Relaxed structures: TiNbW2Co8

Biaxial strain was applied to TiNbW2Co8 in the (11-20) plane. Positive strain is tensile. The atoms and the rest of the lattice relaxed, so that the only stress is the imposed one.

TiNbW2Co8 (P3m1), spin-polarized, relaxed in PBEsol (VASP):
{"group": "P3m1", "cell": {"a": 4.645, "c": 7.558}, "sites": [["Co", "1b", "1/3", "2/3", 0.5008], ["Co", "1b", "1/3", "2/3", 0.9972], ["Co", "3d", 0.1656, 0.3312, 0.2482], ["Co", "3d", 0.5025, 0.005, 0.7517], ["Nb", "1a", 0, 0, 0.5647], ["Ti", "1a", 0, 0, 0.9408], ["W", "1c", "2/3", "1/3", 0.07], ["W", "1c", "2/3", "1/3", 0.4269]]}

TiNbW2Co8 (P3m1), +0.75% biaxial strain in the (11-20) plane, spin-polarized, relaxed in PBEsol (VASP):
{"group": "Cm", "cell": {"a": 8.105, "b": 4.619, "c": 7.614, "beta": 90.0}, "sites": [["Co", "2a", 0.1668, 0.5, 0.4992], ["Co", "2a", 0.167, 0.5, 0.0028], ["Co", "2a", 0.3334, 0.5, 0.7517], ["Co", "2a", 0.4982, 0, 0.2481], ["Co", "4b", 0.0821, 0.2486, 0.7518], ["Co", "4b", 0.2518, 0.2462, 0.2484], ["Nb", "2a", 0, 0, 0.4355], ["Ti", "2a", 0.0004, 0, 0.0592], ["W", "2a", 0.3332, 0, 0.5739], ["W", "2a", 0.3333, 0, 0.9292]]}

TiNbW2Co8 (P3m1), +1.5% biaxial strain in the (11-20) plane, spin-polarized, relaxed in PBEsol (VASP):
{"group": "Cm", "cell": {"a": 8.165, "b": 4.594, "c": 7.671, "beta": 90.0}, "sites": [["Co", "2a", 0.167, 0.5, 0.4991], ["Co", "2a", 0.1672, 0.5, 0.0029], ["Co", "2a", 0.3323, 0.5, 0.7516], ["Co", "2a", 0.4989, 0, 0.2479], ["Co", "4b", 0.0814, 0.2487, 0.7518], ["Co", "4b", 0.2523, 0.2461, 0.2485], ["Nb", "2a", 0.5, 0.5, 0.4358], ["Ti", "2a", 0.0007, 0, 0.0591], ["W", "2a", 0.3331, 0, 0.5747], ["W", "2a", 0.3333, 0, 0.9282]]}

TiNbW2Co8 (P3m1), +2.25% biaxial strain in the (11-20) plane, spin-polarized, relaxed in PBEsol (VASP):
{"group": "Cm", "cell": {"a": 8.226, "b": 4.571, "c": 7.728, "beta": 90.0}, "sites": [["Co", "2a", 0.1672, 0.5, 0.499], ["Co", "2a", 0.1674, 0.5, 0.003], ["Co", "2a", 0.3312, 0.5, 0.7516], ["Co", "2a", 0.4996, 0, 0.2478], ["Co", "4b", 0.0807, 0.2488, 0.7518], ["Co", "4b", 0.2528, 0.2459, 0.2486], ["Nb", "2a", 0.4999, 0.5, 0.4363], ["Ti", "2a", 0.001, 0, 0.059], ["W", "2a", 0.3331, 0, 0.5754], ["W", "2a", 0.3334, 0, 0.9271]]}

TiNbW2Co8 (P3m1), +2.25% biaxial strain in the (11-20) plane, other dimensions held, spin-polarized, relaxed in PBEsol (VASP):
{"group": "Cm", "cell": {"a": 8.226, "b": 4.645, "c": 7.728, "beta": 90.0}, "sites": [["Co", "2a", 0.1669, 0.5, 0.0036], ["Co", "2a", 0.1671, 0.5, 0.4986], ["Co", "2a", 0.3324, 0.5, 0.7518], ["Co", "2a", 0.4984, 0, 0.2483], ["Co", "4b", 0.0816, 0.2488, 0.7519], ["Co", "4b", 0.2524, 0.2455, 0.2485], ["Nb", "2a", 0.0001, 0, 0.4377], ["Ti", "2a", 0.0007, 0, 0.0581], ["W", "2a", 0.3332, 0, 0.5753], ["W", "2a", 0.3333, 0, 0.9258]]}
